Crystal record: Eu2InBi5 (I4/mmm)

Eu2InBi5 was built from Ca2InBi5 (Fmmm) by replacing Ca by Eu.

How was it computed?
The geometry is from PBEsol (our DFT code, 420 eV cutoff) under symmetry constraints. Values from the hybrid HSE06 (our DFT code) and the machine-learned potential PET-OMat-S follow a separate relaxation.

Computing times, on virtual CPUs of a shared AMD EPYC server
Method | k-points | One run
PBEsol (our DFT code) | 6×6×6 | 79 s on 1 CPU
r2SCAN (our DFT code) | 6×6×6 | 81 s on 1 CPU
MS-PBEl (VASP) | 6×6×6 | not given
HSE06 (our DFT code) | 5×5×5 | 60 s on 12 CPUs
PET-OMat-S | n/a | under 1 s on 1 CPU
One run is the wall time to compute the 8-atom cell from scratch, at fixed geometry with those k-points, plus any analysis of its bands, orbitals and charges, which differs between methods.

PBEsol: Without U the 4f levels lie too near the Fermi level. HSE06: An open 4f shell can settle in one of several states, which need not be the lowest. HSE06 tends to make a metal's bands too wide and its moments too large, so a GGA is often nearer to measurement. Bulk Eu2InBi5 was computed with parallel spins. At its relaxed geometry under PBEsol, the lower of two antiparallel starts ends about 20 meV per magnetic atom lower, so the moment, gap and stability given are not the ground state's.

Where are the atoms?
data_Eu2InBi5
_symmetry_space_group_name_H-M 'I4/mmm'
_symmetry_Int_Tables_number 139
_cell_length_a 6.938
_cell_length_b 6.938
_cell_length_c 9.686
_cell_angle_alpha 90
_cell_angle_beta 90
_cell_angle_gamma 90
loop_
_atom_site_label
_atom_site_fract_x
_atom_site_fract_y
_atom_site_fract_z
Eu1 0 0.5 0
In1 0 0 0
Bi1 0 0 0.5
Bi2 0.25 0.25 0.25

What does the calculation predict?
Method | Formation energy (eV/atom) | Spin moment per atom (μB) | Volume per atom (Å³) | Bulk modulus (GPa)
PBEsol | −0.534 | 1.70 | 29.14 | 50
HSE06 | −0.496 | 1.74 | 30.71 | 45
PET-OMat-S | −0.450 | n/a | 31.20 | 44

It has no band gap in PBEsol, and the states at the Fermi level are mainly Eu f and Bi p. It has none in HSE06 either.

What is known of its stability?
At 0 K, PBEsol finds no imaginary vibration at the zone centre, though PET-OMat-S finds a vibration that is very soft or unstable.